Relaxed structures: Ge8SSe4Te3

In Ge8SSe4Te3, every Ge atom was replaced by Sn or Pb. Each began in the structure of Ge8SSe4Te3, and the atoms and the lattice relaxed within its symmetry.

Ge8SSe4Te3 (Pm), relaxed in r2SCAN+rVV10 (VASP):
{"group": "Pm", "cell": {"a": 9.226, "b": 3.908, "c": 11.165, "beta": 91.02}, "sites": [["Ge", "1a", 0.3069, 0, 0.6146], ["Ge", "1a", 0.4462, 0, 0.1465], ["Ge", "1a", 0.8159, 0, 0.6066], ["Ge", "1a", 0.9569, 0, 0.1327], ["Ge", "1b", 0.0411, 0.5, 0.8645], ["Ge", "1b", 0.1978, 0.5, 0.383], ["Ge", "1b", 0.5429, 0.5, 0.8604], ["Ge", "1b", 0.6729, 0.5, 0.3886], ["S", "1a", 0.5083, 0, 0.3571], ["Se", "1a", 0.016, 0, 0.3551], ["Se", "1b", 0.2643, 0.5, 0.1629], ["Se", "1b", 0.4888, 0.5, 0.6371], ["Se", "1b", 0.9964, 0.5, 0.6383], ["Te", "1a", 0.2467, 0, 0.8572], ["Te", "1a", 0.7472, 0, 0.8464], ["Te", "1b", 0.7518, 0.5, 0.149]]}

Ge8SSe4Te3 (Pm), relaxed in rev-vdW-DF2 (VASP):
{"group": "Pm", "cell": {"a": 8.918, "b": 3.991, "c": 11.251, "beta": 91.61}, "sites": [["Ge", "1a", 0.3098, 0, 0.6151], ["Ge", "1a", 0.4403, 0, 0.1479], ["Ge", "1a", 0.8172, 0, 0.6077], ["Ge", "1a", 0.9548, 0, 0.1317], ["Ge", "1b", 0.0458, 0.5, 0.8664], ["Ge", "1b", 0.1942, 0.5, 0.3825], ["Ge", "1b", 0.5471, 0.5, 0.8602], ["Ge", "1b", 0.6721, 0.5, 0.3858], ["S", "1a", 0.4984, 0, 0.3607], ["Se", "1a", 0.0026, 0, 0.3578], ["Se", "1b", 0.0075, 0.5, 0.638], ["Se", "1b", 0.2485, 0.5, 0.159], ["Se", "1b", 0.5008, 0.5, 0.6338], ["Te", "1a", 0.2614, 0, 0.8614], ["Te", "1a", 0.761, 0, 0.8499], ["Te", "1b", 0.7384, 0.5, 0.1421]]}

Sn8SSe4Te3 (Pm), relaxed in rev-vdW-DF2 (VASP):
{"group": "Pm", "cell": {"a": 9.182, "b": 4.276, "c": 11.797, "beta": 90.47}, "sites": [["S", "1a", 0.4916, 0, 0.36], ["Se", "1a", 0.9953, 0, 0.3591], ["Se", "1b", 0.0135, 0.5, 0.6393], ["Se", "1b", 0.2423, 0.5, 0.1543], ["Se", "1b", 0.511, 0.5, 0.6369], ["Sn", "1a", 0.3125, 0, 0.6078], ["Sn", "1a", 0.4451, 0, 0.1374], ["Sn", "1a", 0.8156, 0, 0.6042], ["Sn", "1a", 0.9661, 0, 0.1253], ["Sn", "1b", 0.0361, 0.5, 0.8753], ["Sn", "1b", 0.1949, 0.5, 0.3857], ["Sn", "1b", 0.5376, 0.5, 0.8738], ["Sn", "1b", 0.6739, 0.5, 0.3892], ["Te", "1a", 0.2635, 0, 0.8593], ["Te", "1a", 0.7635, 0, 0.8525], ["Te", "1b", 0.7375, 0.5, 0.1401]]}

Pb8SSe4Te3 (Pm), relaxed in rev-vdW-DF2 (VASP):
{"group": "Pm", "cell": {"a": 8.955, "b": 4.44, "c": 12.539, "beta": 90.02}, "sites": [["Pb", "1a", 0.3611, 0, 0.1379], ["Pb", "1a", 0.3642, 0, 0.6151], ["Pb", "1a", 0.8661, 0, 0.6173], ["Pb", "1a", 0.8841, 0, 0.1326], ["Pb", "1b", 0.1149, 0.5, 0.3759], ["Pb", "1b", 0.1267, 0.5, 0.8732], ["Pb", "1b", 0.5999, 0.5, 0.3794], ["Pb", "1b", 0.6255, 0.5, 0.866], ["S", "1a", 0.3859, 0, 0.3773], ["Se", "1a", 0.8865, 0, 0.3757], ["Se", "1b", 0.1308, 0.5, 0.1276], ["Se", "1b", 0.1318, 0.5, 0.6234], ["Se", "1b", 0.6318, 0.5, 0.6223], ["Te", "1a", 0.3801, 0, 0.8764], ["Te", "1a", 0.8807, 0, 0.8748], ["Te", "1b", 0.6298, 0.5, 0.1251]]}

Sn8SSe4Te3 (Pm), held on the lattice of Ge8SSe4Te3, relaxed in r2SCAN+rVV10 (VASP):
{"group": "Pm", "cell": {"a": 9.203, "b": 3.914, "c": 11.221, "beta": 90.9}, "sites": [["S", "1a", 0.4869, 0, 0.3593], ["Se", "1a", 0.9967, 0, 0.3587], ["Se", "1b", 0.0159, 0.5, 0.6384], ["Se", "1b", 0.2421, 0.5, 0.1518], ["Se", "1b", 0.5118, 0.5, 0.6391], ["Sn", "1a", 0.3121, 0, 0.6008], ["Sn", "1a", 0.4465, 0, 0.1266], ["Sn", "1a", 0.817, 0, 0.5944], ["Sn", "1a", 0.9671, 0, 0.118], ["Sn", "1b", 0.0338, 0.5, 0.8835], ["Sn", "1b", 0.1986, 0.5, 0.3911], ["Sn", "1b", 0.5366, 0.5, 0.8864], ["Sn", "1b", 0.6716, 0.5, 0.3987], ["Te", "1a", 0.2627, 0, 0.8591], ["Te", "1a", 0.7626, 0, 0.8501], ["Te", "1b", 0.738, 0.5, 0.144]]}

Sn8SSe4Te3 (Pm), held on the lattice of Ge8SSe4Te3, relaxed in rev-vdW-DF2 (VASP):
{"group": "Pm", "cell": {"a": 8.848, "b": 4.004, "c": 11.37, "beta": 91.91}, "sites": [["S", "1a", 0.4854, 0, 0.3602], ["Se", "1a", 0.9901, 0, 0.3595], ["Se", "1b", 0.0188, 0.5, 0.6404], ["Se", "1b", 0.2395, 0.5, 0.1492], ["Se", "1b", 0.5165, 0.5, 0.6391], ["Sn", "1a", 0.3049, 0, 0.6023], ["Sn", "1a", 0.457, 0, 0.1287], ["Sn", "1a", 0.8076, 0, 0.5984], ["Sn", "1a", 0.982, 0, 0.119], ["Sn", "1b", 0.0233, 0.5, 0.8856], ["Sn", "1b", 0.2048, 0.5, 0.3887], ["Sn", "1b", 0.5252, 0.5, 0.886], ["Sn", "1b", 0.6828, 0.5, 0.3931], ["Te", "1a", 0.262, 0, 0.8594], ["Te", "1a", 0.7617, 0, 0.8515], ["Te", "1b", 0.7385, 0.5, 0.1388]]}
